Relaxed structures: VAgGa

In VAgGa, one V atom in 8 was replaced by Ti, Mo or W. All runs used one cell of 24 atoms, in which the atoms and the lattice relaxed.

VAgGa (P4/nmm), relaxed in r2SCAN+SOC:
{"group": "P4/nmm", "origin": 2, "cell": {"a": 3.117, "c": 9.351}, "sites": [["Ag", "2c", 0.25, 0.25, 0.3959], ["Ga", "2c", 0.25, 0.25, 0.7785], ["V", "2c", 0.25, 0.25, 0.0622]]}

VAgGa (P4/nmm), relaxed in HSEsol:
{"group": "P4/nmm", "origin": 2, "cell": {"a": 3.076, "c": 9.328}, "sites": [["Ag", "2c", 0.25, 0.25, 0.3957], ["Ga", "2c", 0.25, 0.25, 0.7789], ["V", "2c", 0.25, 0.25, 0.0607]]}

Ti substituting for V in VAgGa (P4/nmm), 1 in 8, relaxed in r2SCAN:
{"group": "I4mm", "cell": {"a": 6.277, "c": 18.663}, "sites": [["Ag", "2a", 0, 0, 0.1981], ["Ag", "2a", 0, 0, 0.6996], ["Ag", "4b", 0, 0.5, 0.1979], ["Ag", "8c", 0.2478, 0.2478, 0.802], ["Ga", "2a", 0, 0, 0.3855], ["Ga", "2a", 0, 0, 0.8917], ["Ga", "4b", 0, 0.5, 0.3892], ["Ga", "8c", 0.241, 0.241, 0.6114], ["Ti", "2a", 0, 0, 0.0371], ["V", "2a", 0, 0, 0.5265], ["V", "4b", 0, 0.5, 0.0314], ["V", "8c", 0.246, 0.246, 0.4678]]}

Ti substituting for V in VAgGa (P4/nmm), 1 in 8, relaxed in PBEsol:
{"group": "I4mm", "cell": {"a": 6.252, "c": 18.366}, "sites": [["Ag", "2a", 0, 0, 0.1985], ["Ag", "2a", 0, 0, 0.6994], ["Ag", "4b", 0, 0.5, 0.198], ["Ag", "8c", 0.2479, 0.2479, 0.8018], ["Ga", "2a", 0, 0, 0.3844], ["Ga", "2a", 0, 0, 0.8898], ["Ga", "4b", 0, 0.5, 0.3878], ["Ga", "8c", 0.2427, 0.2427, 0.6128], ["Ti", "2a", 0, 0, 0.036], ["V", "2a", 0, 0, 0.5269], ["V", "4b", 0, 0.5, 0.0313], ["V", "8c", 0.2461, 0.2461, 0.468]]}

Ti substituting for V in VAgGa (P4/nmm), 1 in 8, relaxed in r2SCAN+SOC:
{"group": "I4mm", "cell": {"a": 6.276, "c": 18.656}, "sites": [["Ag", "2a", 0, 0, 0.1981], ["Ag", "2a", 0, 0, 0.6996], ["Ag", "4b", 0, 0.5, 0.1979], ["Ag", "8c", 0.2478, 0.2478, 0.802], ["Ga", "2a", 0, 0, 0.3855], ["Ga", "2a", 0, 0, 0.8917], ["Ga", "4b", 0, 0.5, 0.3892], ["Ga", "8c", 0.241, 0.241, 0.6114], ["Ti", "2a", 0, 0, 0.037], ["V", "2a", 0, 0, 0.5265], ["V", "4b", 0, 0.5, 0.0316], ["V", "8c", 0.2461, 0.2461, 0.4677]]}

Ti substituting for V in VAgGa (P4/nmm), 1 in 8, relaxed in HSEsol:
{"group": "I4mm", "cell": {"a": 6.196, "c": 18.611}, "sites": [["Ag", "2a", 0, 0, 0.1975], ["Ag", "2a", 0, 0, 0.6996], ["Ag", "4b", 0, 0.5, 0.1977], ["Ag", "8c", 0.2482, 0.2482, 0.802], ["Ga", "2a", 0, 0, 0.3858], ["Ga", "2a", 0, 0, 0.8915], ["Ga", "4b", 0, 0.5, 0.3897], ["Ga", "8c", 0.2414, 0.2414, 0.6112], ["Ti", "2a", 0, 0, 0.0353], ["V", "2a", 0, 0, 0.5257], ["V", "4b", 0, 0.5, 0.031], ["V", "8c", 0.2458, 0.2458, 0.4687]]}

Ti substituting for V in VAgGa (P4/nmm), 1 in 8, relaxed in HSE06:
{"group": "I4mm", "cell": {"a": 6.251, "c": 18.942}, "sites": [["Ag", "2a", 0, 0, 0.1969], ["Ag", "2a", 0, 0, 0.6994], ["Ag", "4b", 0, 0.5, 0.1973], ["Ag", "8c", 0.2482, 0.2482, 0.8024], ["Ga", "2a", 0, 0, 0.3868], ["Ga", "2a", 0, 0, 0.8929], ["Ga", "4b", 0, 0.5, 0.3909], ["Ga", "8c", 0.2408, 0.2408, 0.61], ["Ti", "2a", 0, 0, 0.0355], ["V", "2a", 0, 0, 0.5254], ["V", "4b", 0, 0.5, 0.0309], ["V", "8c", 0.2458, 0.2458, 0.4688]]}

Mo substituting for V in VAgGa (P4/nmm), 1 in 8, relaxed in r2SCAN:
{"group": "I4mm", "cell": {"a": 6.262, "c": 18.693}, "sites": [["Ag", "2a", 0, 0, 0.197], ["Ag", "2a", 0, 0, 0.7001], ["Ag", "4b", 0, 0.5, 0.1982], ["Ag", "8c", 0.2486, 0.2486, 0.302], ["Ga", "2a", 0, 0, 0.3889], ["Ga", "2a", 0, 0, 0.8877], ["Ga", "4b", 0, 0.5, 0.3888], ["Ga", "8c", 0.2447, 0.2447, 0.6115], ["Mo", "2a", 0, 0, 0.0338], ["V", "2a", 0, 0, 0.5306], ["V", "4b", 0, 0.5, 0.0303], ["V", "8c", 0.2498, 0.2498, 0.4683]]}

Mo substituting for V in VAgGa (P4/nmm), 1 in 8, relaxed in PBEsol:
{"group": "I4mm", "cell": {"a": 6.239, "c": 18.394}, "sites": [["Ag", "2a", 0, 0, 0.1972], ["Ag", "2a", 0, 0, 0.7002], ["Ag", "4b", 0, 0.5, 0.1984], ["Ag", "8c", 0.2486, 0.2486, 0.3019], ["Ga", "2a", 0, 0, 0.3876], ["Ga", "2a", 0, 0, 0.8864], ["Ga", "4b", 0, 0.5, 0.3872], ["Ga", "8c", 0.2451, 0.2451, 0.6129], ["Mo", "2a", 0, 0, 0.0338], ["V", "2a", 0, 0, 0.5308], ["V", "4b", 0, 0.5, 0.0299], ["V", "8c", 0.2495, 0.2495, 0.4684]]}

Mo substituting for V in VAgGa (P4/nmm), 1 in 8, relaxed in r2SCAN+SOC:
{"group": "I4mm", "cell": {"a": 6.262, "c": 18.683}, "sites": [["Ag", "2a", 0, 0, 0.1971], ["Ag", "2a", 0, 0, 0.7002], ["Ag", "4b", 0, 0.5, 0.1983], ["Ag", "8c", 0.2486, 0.2486, 0.302], ["Ga", "2a", 0, 0, 0.3888], ["Ga", "2a", 0, 0, 0.8876], ["Ga", "4b", 0, 0.5, 0.3887], ["Ga", "8c", 0.2447, 0.2447, 0.6116], ["Mo", "2a", 0, 0, 0.0338], ["V", "2a", 0, 0, 0.5306], ["V", "4b", 0, 0.5, 0.0303], ["V", "8c", 0.2498, 0.2498, 0.4683]]}

Mo substituting for V in VAgGa (P4/nmm), 1 in 8, relaxed in HSEsol:
{"group": "I4mm", "cell": {"a": 6.182, "c": 18.638}, "sites": [["Ag", "2a", 0, 0, 0.1968], ["Ag", "2a", 0, 0, 0.7], ["Ag", "4b", 0, 0.5, 0.1984], ["Ag", "8c", 0.2488, 0.2488, 0.3021], ["Ga", "2a", 0, 0, 0.3891], ["Ga", "2a", 0, 0, 0.8884], ["Ga", "4b", 0, 0.5, 0.3888], ["Ga", "8c", 0.2444, 0.2444, 0.6113], ["Mo", "2a", 0, 0, 0.0337], ["V", "2a", 0, 0, 0.5301], ["V", "4b", 0, 0.5, 0.0294], ["V", "8c", 0.2494, 0.2494, 0.4688]]}

Mo substituting for V in VAgGa (P4/nmm), 1 in 8, relaxed in HSE06:
{"group": "I4mm", "cell": {"a": 6.235, "c": 18.97}, "sites": [["Ag", "2a", 0, 0, 0.1963], ["Ag", "2a", 0, 0, 0.6996], ["Ag", "4b", 0, 0.5, 0.1981], ["Ag", "8c", 0.2489, 0.2489, 0.3024], ["Ga", "2a", 0, 0, 0.3903], ["Ga", "2a", 0, 0, 0.8897], ["Ga", "4b", 0, 0.5, 0.3901], ["Ga", "8c", 0.2444, 0.2444, 0.61], ["Mo", "2a", 0, 0, 0.0336], ["V", "2a", 0, 0, 0.5299], ["V", "4b", 0, 0.5, 0.0294], ["V", "8c", 0.2495, 0.2495, 0.469]]}

W substituting for V in VAgGa (P4/nmm), 1 in 8, relaxed in r2SCAN:
{"group": "I4mm", "cell": {"a": 6.267, "c": 18.682}, "sites": [["Ag", "2a", 0, 0, 0.1972], ["Ag", "2a", 0, 0, 0.7002], ["Ag", "4b", 0, 0.5, 0.1984], ["Ag", "8c", 0.2489, 0.2489, 0.3021], ["Ga", "2a", 0, 0, 0.3885], ["Ga", "2a", 0, 0, 0.888], ["Ga", "4b", 0, 0.5, 0.3887], ["Ga", "8c", 0.2439, 0.2439, 0.6115], ["V", "2a", 0, 0, 0.5304], ["V", "4b", 0, 0.5, 0.03], ["V", "8c", 0.2492, 0.2492, 0.4681], ["W", "2a", 0, 0, 0.0343]]}

W substituting for V in VAgGa (P4/nmm), 1 in 8, relaxed in PBEsol:
{"group": "I4mm", "cell": {"a": 6.246, "c": 18.378}, "sites": [["Ag", "2a", 0, 0, 0.1974], ["Ag", "2a", 0, 0, 0.7004], ["Ag", "4b", 0, 0.5, 0.1985], ["Ag", "8c", 0.249, 0.249, 0.302], ["Ga", "2a", 0, 0, 0.3871], ["Ga", "2a", 0, 0, 0.8866], ["Ga", "4b", 0, 0.5, 0.3872], ["Ga", "8c", 0.2442, 0.2442, 0.613], ["V", "2a", 0, 0, 0.5305], ["V", "4b", 0, 0.5, 0.0297], ["V", "8c", 0.2488, 0.2488, 0.4683], ["W", "2a", 0, 0, 0.0343]]}

W substituting for V in VAgGa (P4/nmm), 1 in 8, relaxed in r2SCAN+SOC:
{"group": "I4mm", "cell": {"a": 6.266, "c": 18.673}, "sites": [["Ag", "2a", 0, 0, 0.1973], ["Ag", "2a", 0, 0, 0.7002], ["Ag", "4b", 0, 0.5, 0.1984], ["Ag", "8c", 0.249, 0.249, 0.3021], ["Ga", "2a", 0, 0, 0.3884], ["Ga", "2a", 0, 0, 0.8881], ["Ga", "4b", 0, 0.5, 0.3886], ["Ga", "8c", 0.2439, 0.2439, 0.6116], ["V", "2a", 0, 0, 0.5304], ["V", "4b", 0, 0.5, 0.0301], ["V", "8c", 0.2492, 0.2492, 0.4681], ["W", "2a", 0, 0, 0.0344]]}

W substituting for V in VAgGa (P4/nmm), 1 in 8, relaxed in HSEsol:
{"group": "I4mm", "cell": {"a": 6.19, "c": 18.622}, "sites": [["Ag", "2a", 0, 0, 0.1967], ["Ag", "2a", 0, 0, 0.7003], ["Ag", "4b", 0, 0.5, 0.1985], ["Ag", "8c", 0.249, 0.249, 0.3022], ["Ga", "2a", 0, 0, 0.3887], ["Ga", "2a", 0, 0, 0.8887], ["Ga", "4b", 0, 0.5, 0.3887], ["Ga", "8c", 0.2431, 0.2431, 0.6114], ["V", "2a", 0, 0, 0.5299], ["V", "4b", 0, 0.5, 0.0292], ["V", "8c", 0.2487, 0.2487, 0.4687], ["W", "2a", 0, 0, 0.0342]]}

W substituting for V in VAgGa (P4/nmm), 1 in 8, relaxed in HSE06:
{"group": "I4mm", "cell": {"a": 6.242, "c": 18.957}, "sites": [["Ag", "2a", 0, 0, 0.1962], ["Ag", "2a", 0, 0, 0.6999], ["Ag", "4b", 0, 0.5, 0.1982], ["Ag", "8c", 0.249, 0.249, 0.3025], ["Ga", "2a", 0, 0, 0.39], ["Ga", "2a", 0, 0, 0.89], ["Ga", "4b", 0, 0.5, 0.3899], ["Ga", "8c", 0.2432, 0.2432, 0.6101], ["V", "2a", 0, 0, 0.5298], ["V", "4b", 0, 0.5, 0.0291], ["V", "8c", 0.2489, 0.2489, 0.4688], ["W", "2a", 0, 0, 0.0341]]}
